Relaxed structures: In3Ga3N4As2

One point defect at a time was put into In3Ga3N4As2: Ga-on-In antisite (next to 1 N); In vacancy (next to 1 As and 3 N); In vacancy (next to 3 N). The perfect cell has 36 atoms. Its lattice was held, and the atoms relaxed.

In3Ga3N4As2 (Cm), relaxed in r2SCAN+D4:
{"group": "Cm", "cell": {"a": 13.427, "b": 3.548, "c": 8.722, "beta": 105.44}, "sites": [["As", "2a", 0.0011, 0, 0.3632], ["As", "2a", 0.3166, 0, 0.0139], ["Ga", "2a", 0.0674, 0, 0.6382], ["Ga", "2a", 0.2041, 0.5, 0.9169], ["Ga", "2a", 0.2692, 0.5, 0.5716], ["In", "2a", 0.1239, 0, 0.1893], ["In", "2a", 0.3658, 0, 0.3222], ["In", "2a", 0.4539, 0, 0.8581], ["N", "2a", 0.1029, 0.5, 0.04], ["N", "2a", 0.1508, 0.5, 0.6884], ["N", "2a", 0.2512, 0, 0.4493], ["N", "2a", 0.4331, 0.5, 0.7089]]}

A neutral Ga-on-In antisite (next to 1 N) in In3Ga3N4As2 (Cm), 36-atom cell, relaxed in r2SCAN:
36
Lattice="6.7438 5.342 -0.0357 -6.7438 5.342 0.0357 -2.2684 0 8.4428" pbc="T T T"
Ga 3.841 3.561 0.685
Ga -2.947 5.34 0.709
Ga 3.797 7.124 0.673
In 0.295 1.79 1.181
In 0.295 5.332 1.181
In 0.338 8.903 1.154
N 0.258 7.126 2.431
N 0.222 3.561 2.452
N -6.486 5.339 2.467
N -2.766 1.788 2.648
N -2.766 5.335 2.648
N -2.726 8.903 2.651
Ga 5.027 5.34 3.045
Ga -1.742 3.561 3.061
Ga -1.717 7.125 3.08
Ga 2.156 3.561 3.615
Ga 2.078 7.118 3.619
Ga -4.666 5.346 3.655
N 2.103 5.332 4.66
N -4.641 7.132 4.696
N -4.802 3.561 4.761
As -1.517 3.561 5.381
As -8.078 5.259 5.429
As -1.334 7.205 5.393
In 0.254 1.817 5.736
In 0.254 5.306 5.736
Ga 0.266 8.903 5.692
In -3.593 3.561 6.848
In 3.285 5.341 6.782
In -3.459 7.124 6.818
N -3.567 1.767 8.102
N -3.567 5.356 8.102
N -3.544 8.903 8.095
As -6.479 3.561 8.223
As 0.248 5.326 8.328
As -6.495 7.139 8.364

A neutral Ga-on-In antisite (next to 1 N) in In3Ga3N4As2 (Cm), 36-atom cell, relaxed in PBEsol:
36
Lattice="6.7227 5.3045 -0.0536 -6.7227 5.3045 0.0536 -2.2836 0 8.4573" pbc="T T T"
Ga 3.82 3.536 0.675
Ga -2.948 5.304 0.72
Ga 3.774 7.073 0.667
In 0.293 1.776 1.187
In 0.293 5.296 1.187
In 0.334 8.841 1.159
N 0.257 7.077 2.447
N 0.228 3.536 2.47
N -6.466 5.3 2.5
N -2.768 1.774 2.658
N -2.768 5.299 2.658
N -2.731 8.841 2.658
Ga 4.999 5.303 3.033
Ga -1.744 3.536 3.066
Ga -1.723 7.074 3.087
Ga 2.14 3.536 3.609
Ga 2.07 7.07 3.618
Ga -4.652 5.307 3.672
N 2.105 5.296 4.662
N -4.618 7.081 4.716
N -4.773 3.536 4.777
As -1.539 3.536 5.393
As -1.353 7.159 5.407
As -1.353 10.523 5.407
In 0.253 1.806 5.721
In 0.253 5.267 5.721
Ga 0.275 8.841 5.684
In 3.252 5.304 6.788
In -3.471 7.073 6.841
In -3.601 3.536 6.878
N -3.583 1.753 8.129
N -3.583 5.319 8.129
N -3.559 8.841 8.119
As -6.502 3.536 8.228
As 0.202 5.288 8.309
As -6.521 7.09 8.362

A neutral Ga-on-In antisite (next to 1 N) in In3Ga3N4As2 (Cm), 36-atom cell, relaxed in r2SCAN+D4:
36
Lattice="6.7135 5.3224 -0.0434 -6.7135 5.3224 0.0434 -2.2679 0 8.4223" pbc="T T T"
Ga 3.821 3.548 0.677
Ga -2.938 5.321 0.71
Ga 3.775 7.098 0.667
In 0.293 1.784 1.181
In 0.293 5.313 1.181
In 0.337 8.871 1.153
N 0.258 7.1 2.43
N 0.226 3.548 2.454
N -6.456 5.319 2.474
N -2.757 1.781 2.645
N -2.757 5.315 2.645
N -2.718 8.871 2.646
Ga 4.998 5.321 3.03
Ga -1.738 3.548 3.057
Ga -1.715 7.098 3.074
Ga 2.141 3.548 3.599
Ga -4.647 5.326 3.65
Ga 2.066 7.093 3.606
N 2.095 5.313 4.643
N -4.618 7.106 4.687
N -4.781 3.548 4.752
As -1.522 3.548 5.371
As -8.049 5.241 5.424
As -1.336 7.178 5.381
In 0.25 1.812 5.715
In 0.25 5.285 5.715
Ga 0.261 8.871 5.672
In -3.589 3.548 6.835
In 3.262 5.322 6.759
In -3.451 7.097 6.802
N -3.561 1.76 8.085
N -3.561 5.337 8.085
N -3.537 8.871 8.076
As -6.465 3.548 8.204
As 0.231 5.306 8.3
As -6.482 7.113 8.343

A neutral In vacancy (next to 1 As and 3 N) in In3Ga3N4As2 (Cm), 36-atom cell, relaxed in r2SCAN:
35
Lattice="6.7438 5.342 -0.0357 -6.7438 5.342 0.0357 -2.2684 0 8.4428" pbc="T T T"
Ga 3.755 3.561 0.636
Ga -2.968 5.311 0.747
Ga 3.775 7.154 0.712
In 0.168 1.788 1.131
In 0.168 5.334 1.131
In 0.267 8.903 1.133
N 0.167 3.561 2.421
N -6.602 5.348 2.425
N 0.142 7.117 2.39
N -2.871 8.903 2.594
N -2.75 1.745 2.669
N -2.75 5.378 2.669
Ga -1.784 3.561 3.137
Ga 4.948 5.291 3.054
Ga -1.796 7.173 3.089
Ga 1.995 3.561 3.567
Ga -4.739 5.273 3.643
Ga 2.005 7.192 3.607
N -4.74 3.561 4.566
N 1.988 5.374 4.63
N -4.756 7.091 4.666
As -1.339 7.671 5.411
As -1.339 10.136 5.411
As -1.554 3.561 5.476
In 0.129 1.616 5.677
In 0.129 5.506 5.677
In -3.977 3.561 6.644
In 3.222 5.335 6.703
In -3.522 7.13 6.739
N -3.676 1.781 8.01
N -3.676 5.341 8.01
N -3.651 8.903 8.064
As -6.566 3.561 8.171
As 0.139 5.387 8.294
As -6.604 7.077 8.33

A neutral In vacancy (next to 1 As and 3 N) in In3Ga3N4As2 (Cm), 36-atom cell, relaxed in PBEsol:
35
Lattice="6.7227 5.3045 -0.0536 -6.7227 5.3045 0.0536 -2.2836 0 8.4573" pbc="T T T"
Ga 3.747 3.536 0.632
Ga 3.746 7.112 0.7
Ga -2.977 5.265 0.753
In 0.163 1.78 1.13
In 0.163 5.293 1.13
In 0.27 8.841 1.134
N 0.161 3.536 2.433
N 0.147 7.064 2.401
N -6.576 5.313 2.455
N -2.863 8.841 2.612
N -2.763 1.738 2.678
N -2.763 5.335 2.678
Ga -1.793 3.536 3.141
Ga 4.926 5.259 3.054
Ga -1.796 7.118 3.107
Ga 1.992 3.536 3.568
Ga 1.985 7.136 3.603
Ga -4.738 5.241 3.657
N -4.751 3.536 4.599
N 1.993 5.329 4.631
N -4.73 7.048 4.685
As -1.321 7.605 5.438
As -1.321 10.076 5.438
As -1.594 3.536 5.487
In 0.133 1.634 5.67
In 0.133 5.439 5.67
In -4.003 3.536 6.671
In 3.209 5.3 6.703
In -3.514 7.077 6.757
N -3.696 1.773 8.032
N -3.696 5.3 8.032
As -6.605 3.536 8.133
N -3.657 8.841 8.083
As 0.101 5.345 8.284
As -6.622 7.032 8.338

A neutral In vacancy (next to 1 As and 3 N) in In3Ga3N4As2 (Cm), 36-atom cell, relaxed in r2SCAN+D4:
35
Lattice="6.7135 5.3224 -0.0434 -6.7135 5.3224 0.0434 -2.2679 0 8.4223" pbc="T T T"
Ga 3.738 3.548 0.629
Ga -2.96 5.291 0.748
Ga 3.753 7.128 0.705
In 0.166 1.784 1.129
In 0.166 5.313 1.129
In 0.267 8.871 1.131
N 0.165 3.548 2.421
N -6.569 5.33 2.431
N 0.144 7.089 2.387
N -2.86 8.871 2.592
N -2.744 1.739 2.667
N -2.744 5.358 2.667
Ga 4.922 5.273 3.043
Ga -1.782 3.548 3.132
Ga -1.792 7.146 3.086
Ga 1.985 3.548 3.556
Ga -4.726 5.256 3.635
Ga 1.987 7.163 3.592
N -4.734 3.548 4.56
N 1.981 5.352 4.615
N -4.732 7.067 4.658
As -1.328 7.643 5.401
As -1.328 10.099 5.401
As -1.564 3.548 5.467
In 0.125 1.617 5.658
In 0.125 5.48 5.658
In -3.98 3.548 6.631
In 3.206 5.317 6.678
In -3.508 7.102 6.721
N -3.67 1.776 7.992
N -3.67 5.321 7.992
N -3.641 8.871 8.044
As -6.553 3.548 8.147
As 0.125 5.366 8.268
As -6.588 7.053 8.311

A neutral In vacancy (next to 3 N) in In3Ga3N4As2 (Cm), 36-atom cell, relaxed in r2SCAN:
35
Lattice="6.7438 5.342 -0.0357 -6.7438 5.342 0.0357 -2.2684 0 8.4428" pbc="T T T"
As 2.165 8.903 0.141
Ga 3.644 3.561 0.554
Ga -2.958 5.307 0.737
Ga 3.785 7.158 0.702
In 0.37 1.707 1.259
In 0.37 5.415 1.259
N 0.305 3.561 2.459
N -2.794 8.903 2.511
N -2.683 1.763 2.668
N -2.683 5.359 2.668
N 0.241 6.764 2.94
Ga 5.037 5.235 2.986
N -6.503 5.7 2.975
Ga -1.707 7.23 3.022
Ga -1.685 3.561 3.059
Ga 2.222 3.561 3.6
Ga 2.278 7.162 3.635
Ga -4.466 5.303 3.671
N 2.23 5.37 4.657
N -4.514 7.095 4.693
N -4.5 3.561 4.751
In 0.154 1.488 4.93
In 0.154 5.635 4.93
As -1.257 3.561 5.397
As -1.601 7.647 5.42
As -1.601 10.159 5.42
In -6.117 3.561 6.129
In 3.039 5.325 6.848
In -3.705 7.14 6.884
In -3.247 3.561 6.987
N -3.828 8.903 7.977
As 0.123 5.478 8.09
As -6.621 6.986 8.125
N -3.555 1.774 8.17
N -3.555 5.348 8.17

A neutral In vacancy (next to 3 N) in In3Ga3N4As2 (Cm), 36-atom cell, relaxed in PBEsol:
35
Lattice="6.7227 5.3045 -0.0536 -6.7227 5.3045 0.0536 -2.2836 0 8.4573" pbc="T T T"
As 2.095 8.841 0.101
Ga 3.595 3.536 0.539
Ga 3.78 7.135 0.699
Ga -2.943 5.243 0.752
In 0.372 1.694 1.269
In 0.372 5.378 1.269
N 0.325 3.536 2.481
N -2.805 8.841 2.51
N -2.669 1.764 2.68
N -2.669 5.308 2.68
N 0.243 6.735 2.941
Ga 5.008 5.199 2.964
N -6.48 5.642 2.994
Ga -1.714 7.178 3.018
Ga -1.661 3.536 3.097
Ga 2.201 3.536 3.602
Ga 2.279 7.119 3.639
Ga -4.444 5.258 3.693
N 2.231 5.338 4.662
N -4.492 7.039 4.716
N -4.469 3.536 4.79
In 0.15 1.454 4.921
In 0.15 5.619 4.921
As -1.635 7.579 5.423
As -1.635 10.102 5.423
As -1.224 3.536 5.451
In -6.123 3.536 6.127
In 2.996 5.298 6.855
In -3.726 7.079 6.909
In -3.26 3.536 6.983
N -3.866 8.841 7.996
As 0.072 5.487 8.067
As -6.65 6.891 8.121
N -3.563 1.772 8.198
N -3.563 5.3 8.198

A neutral In vacancy (next to 3 N) in In3Ga3N4As2 (Cm), 36-atom cell, relaxed in r2SCAN+D4:
35
Lattice="6.7135 5.3224 -0.0434 -6.7135 5.3224 0.0434 -2.2679 0 8.4223" pbc="T T T"
As 2.132 8.871 0.144
Ga 3.624 3.548 0.545
Ga -2.952 5.283 0.737
Ga 3.762 7.136 0.693
In 0.369 1.698 1.255
In 0.369 5.399 1.255
N 0.309 3.548 2.454
N -2.788 8.871 2.506
N -2.671 1.756 2.662
N -2.671 5.34 2.662
N 0.245 6.749 2.928
Ga 5.012 5.214 2.966
N -6.469 5.67 2.972
Ga -1.702 7.205 3.01
Ga -1.678 3.548 3.051
Ga 2.202 3.548 3.588
Ga 2.259 7.138 3.621
Ga -4.454 5.281 3.664
N 2.219 5.35 4.645
N -4.485 3.548 4.748
N -4.494 7.069 4.689
In 0.148 1.475 4.925
In 0.148 5.621 4.925
As -1.253 3.548 5.383
As -1.603 7.618 5.404
As -1.603 10.124 5.404
In -6.098 3.548 6.128
In 3.019 5.305 6.83
In -3.694 7.114 6.874
In -3.234 3.548 6.967
N -3.807 8.871 7.972
As 0.108 5.46 8.058
As -6.605 6.959 8.102
N -3.551 1.772 8.152
N -3.551 5.325 8.152
